Relaxed structures: NiSnBr6

In NiSnBr6, every Br atom was replaced by Cl or I. Each began in the structure of NiSnBr6, and the atoms and the lattice relaxed within its symmetry.

NiSnCl6 (R3), held on the lattice of NiSnBr6, spin-polarized, relaxed in rev-vdW-DF2 (VASP):
{"group": "R3", "cell": {"a": 6.513, "c": 18.466}, "sites": [["Cl", "9b", 0.0073, 0.3722, 0.074], ["Cl", "9b", 0.0078, 0.6349, 0.926], ["Ni", "3a", 0, 0, 0.3334], ["Sn", "3a", 0, 0, 0.6667]]}
